Relaxed structures: MnPtSe4

Sheets with different numbers of (100) layers were taken from layered MnPtSe4, stacked as in the bulk. Indices refer to the conventional cell of the ordered crystal (C2/m). On the hexagonal axes of the simpler crystal in which Mn and Pt aren't told apart, (100) is of the type {0001}. Each sheet stands free in vacuum, and its atoms and in-plane lattice relaxed.

A sheet of MnPtSe4 (C2/m), 1 layer, spin-polarized, not the ground state, relaxed in r2SCAN+rVV10:
6
Lattice="3.6173 0 0 0 6.2235 0 0 0 15.7259" pbc="T T F"
Se 1.809 1.016 6.482
Se 0 4.156 6.488
Mn 0 0 7.863
Pt 1.809 3.112 7.863
Se 0 2.067 9.238
Se 1.809 5.208 9.244

A sheet of MnPtSe4 (C2/m), 1 layer, spin-polarized, not the ground state, relaxed in rVV10:
6
Lattice="3.6661 0 0 0 6.3183 0 0 0 15.7259" pbc="T T F"
Se 1.833 1.013 6.461
Se 0 4.244 6.46
Mn 0 0 7.863
Pt 1.833 3.159 7.863
Se 0 2.074 9.266
Se 1.833 5.305 9.265

A sheet of MnPtSe4 (C2/m), 2 layers, spin-polarized, not the ground state, relaxed in r2SCAN+rVV10:
12
Lattice="3.6321 0 0 0 6.2464 0 0 0 21.1548" pbc="T T F"
Se 1.816 0.999 6.345
Se 0 4.135 6.359
Pt 1.816 3.095 7.738
Mn 0 6.223 7.719
Se 0 2.046 9.098
Se 1.816 5.206 9.092
Se 1.816 1.052 12.057
Se 0 4.139 12.063
Pt 0 0.003 13.417
Mn 1.816 3.121 13.436
Se 0 2.099 14.81
Se 1.816 5.209 14.795

A sheet of MnPtSe4 (C2/m), 2 layers, spin-polarized, not the ground state, relaxed in rVV10:
12
Lattice="3.6874 0 0 0 6.3686 0 0 0 21.1548" pbc="T T F"
Se 1.844 1.002 6.424
Se 0 4.258 6.425
Pt 1.844 3.161 7.827
Mn 0 6.339 7.811
Se 0 2.06 9.198
Se 1.844 5.328 9.193
Se 1.844 1.099 11.957
Se 0 4.2 11.962
Mn 1.844 3.188 13.343
Pt 0 6.366 13.328
Se 0 2.156 14.731
Se 1.844 5.27 14.729
